Relaxed structures: Sn3GeO8

Biaxial strain was applied to Sn3GeO8 in the (001) plane. Positive strain is tensile. The atoms and the rest of the lattice relaxed, so that the only stress is the imposed one.

Sn3GeO8 (I-42m), -2.4% biaxial strain in the (001) plane, relaxed in PBEsol:
{"group": "I-42m", "cell": {"a": 4.834, "c": 10.92}, "sites": [["Ge", "2a", 0, 0, 0], ["O", "8i", 0.2044, 0.2044, 0.3383], ["O", "8i", 0.2223, 0.2223, 0.0847], ["Sn", "2b", 0, 0, 0.5], ["Sn", "4d", 0, 0.5, 0.25]]}

Sn3GeO8 (I-42m), -1.2% biaxial strain in the (001) plane, relaxed in PBEsol:
{"group": "I-42m", "cell": {"a": 4.893, "c": 10.767}, "sites": [["Ge", "2a", 0, 0, 0], ["O", "8i", 0.2027, 0.2027, 0.3385], ["O", "8i", 0.221, 0.221, 0.0857], ["Sn", "2b", 0, 0, 0.5], ["Sn", "4d", 0, 0.5, 0.25]]}

Sn3GeO8 (I-42m), +1.2% biaxial strain in the (001) plane, relaxed in PBEsol:
{"group": "I-42m", "cell": {"a": 5.012, "c": 10.517}, "sites": [["Ge", "2a", 0, 0, 0], ["O", "8i", 0.1992, 0.1992, 0.3392], ["O", "8i", 0.218, 0.218, 0.0877], ["Sn", "2b", 0, 0, 0.5], ["Sn", "4d", 0, 0.5, 0.25]]}

Sn3GeO8 (I-42m), +2.4% biaxial strain in the (001) plane, relaxed in PBEsol:
{"group": "I-42m", "cell": {"a": 5.072, "c": 10.413}, "sites": [["Ge", "2a", 0, 0, 0], ["O", "8i", 0.1975, 0.1975, 0.3397], ["O", "8i", 0.2163, 0.2163, 0.0888], ["Sn", "2b", 0, 0, 0.5], ["Sn", "4d", 0, 0.5, 0.25]]}

Sn3GeO8 (I-42m), +2.4% biaxial strain in the (001) plane, other dimensions held, relaxed in PBEsol:
{"group": "I-42m", "cell": {"a": 5.072, "c": 10.634}, "sites": [["Ge", "2a", 0, 0, 0], ["O", "8i", 0.1983, 0.1983, 0.3378], ["O", "8i", 0.2178, 0.2178, 0.0863], ["Sn", "2b", 0, 0, 0.5], ["Sn", "4d", 0, 0.5, 0.25]]}
